Relaxed structures: Rh2Pt

In Rh2Pt, one Pt atom in 9 was replaced by Al, Ag or Ir. All runs used one cell of 27 atoms, in which the atoms and the lattice relaxed.

Rh2Pt (P-3m1), relaxed in HSE06:
{"group": "P-3m1", "cell": {"a": 2.711, "c": 6.631}, "sites": [["Pt", "1a", 0, 0, 0], ["Rh", "2d", "1/3", "2/3", 0.3421]]}

Al substituting for Pt in Rh2Pt (P-3m1), 1 in 9, relaxed in r2SCAN:
{"group": "R-3m", "cell": {"a": 8.147, "c": 19.978}, "sites": [["Al", "3a", 0, 0, 0], ["Pt", "6c", 0, 0, 0.333], ["Pt", "18f", 0, 0.3278, 0], ["Rh", "18h", 0.1091, 0.2183, 0.8883], ["Rh", "18h", 0.1101, 0.555, 0.2199], ["Rh", "18h", 0.1107, 0.2213, 0.2201]]}

Al substituting for Pt in Rh2Pt (P-3m1), 1 in 9, relaxed in PBEsol:
{"group": "R-3m", "cell": {"a": 8.104, "c": 19.869}, "sites": [["Al", "3a", 0, 0, 0], ["Pt", "6c", 0, 0, 0.3332], ["Pt", "18f", 0, 0.3282, 0], ["Rh", "18h", 0.1096, 0.2192, 0.888], ["Rh", "18h", 0.11, 0.555, 0.2202], ["Rh", "18h", 0.1108, 0.2216, 0.2204]]}

Al substituting for Pt in Rh2Pt (P-3m1), 1 in 9, relaxed in HSE06:
{"group": "R-3m", "cell": {"a": 8.111, "c": 19.872}, "sites": [["Al", "3a", 0, 0, 0], ["Pt", "6c", 0, 0, 0.3326], ["Pt", "18f", 0, 0.3274, 0], ["Rh", "18h", 0.1085, 0.217, 0.8888], ["Rh", "18h", 0.1101, 0.2202, 0.2196], ["Rh", "18h", 0.1106, 0.5553, 0.2193]]}

Ag substituting for Pt in Rh2Pt (P-3m1), 1 in 9, relaxed in r2SCAN:
{"group": "R-3m", "cell": {"a": 8.182, "c": 20.005}, "sites": [["Ag", "3a", 0, 0, 0], ["Pt", "6c", 0, 0, 0.3336], ["Pt", "18f", 0, 0.3331, 0], ["Rh", "18h", 0.1096, 0.5548, 0.22], ["Rh", "18h", 0.1104, 0.5552, 0.5525], ["Rh", "18h", 0.111, 0.222, 0.2204]]}

Ag substituting for Pt in Rh2Pt (P-3m1), 1 in 9, relaxed in PBEsol:
{"group": "R-3m", "cell": {"a": 8.137, "c": 19.883}, "sites": [["Ag", "3a", 0, 0, 0], ["Pt", "6c", 0, 0, 0.3336], ["Pt", "18f", 0, 0.3332, 0], ["Rh", "18h", 0.1099, 0.5549, 0.2202], ["Rh", "18h", 0.1101, 0.555, 0.5527], ["Rh", "18h", 0.111, 0.2219, 0.2205]]}

Ag substituting for Pt in Rh2Pt (P-3m1), 1 in 9, relaxed in HSE06:
{"group": "R-3m", "cell": {"a": 8.154, "c": 19.888}, "sites": [["Ag", "3a", 0, 0, 0], ["Pt", "6c", 0, 0, 0.3336], ["Pt", "18f", 0, 0.3329, 0], ["Rh", "18h", 0.1086, 0.5543, 0.2194], ["Rh", "18h", 0.1109, 0.5554, 0.5521], ["Rh", "18h", 0.111, 0.222, 0.2199]]}

Ir substituting for Pt in Rh2Pt (P-3m1), 1 in 9, relaxed in r2SCAN:
{"group": "R-3m", "cell": {"a": 8.156, "c": 19.995}, "sites": [["Ir", "3a", 0, 0, 0], ["Pt", "6c", 0, 0, 0.3332], ["Pt", "18f", 0, 0.3319, 0], ["Rh", "18h", 0.1099, 0.2198, 0.8876], ["Rh", "18h", 0.1109, 0.5555, 0.8863], ["Rh", "18h", 0.1109, 0.2218, 0.5532]]}

Ir substituting for Pt in Rh2Pt (P-3m1), 1 in 9, relaxed in PBEsol:
{"group": "R-3m", "cell": {"a": 8.113, "c": 19.878}, "sites": [["Ir", "3a", 0, 0, 0], ["Pt", "6c", 0, 0, 0.3333], ["Pt", "18f", 0, 0.332, 0], ["Rh", "18h", 0.11, 0.22, 0.8877], ["Rh", "18h", 0.1109, 0.5555, 0.8865], ["Rh", "18h", 0.111, 0.2219, 0.5534]]}

Ir substituting for Pt in Rh2Pt (P-3m1), 1 in 9, relaxed in HSE06:
{"group": "R-3m", "cell": {"a": 8.124, "c": 19.87}, "sites": [["Ir", "3a", 0, 0, 0], ["Pt", "6c", 0, 0, 0.3332], ["Pt", "18f", 0, 0.3316, 0], ["Rh", "18h", 0.1099, 0.2198, 0.8872], ["Rh", "18h", 0.1108, 0.2216, 0.5527], ["Rh", "18h", 0.1109, 0.5554, 0.8858]]}
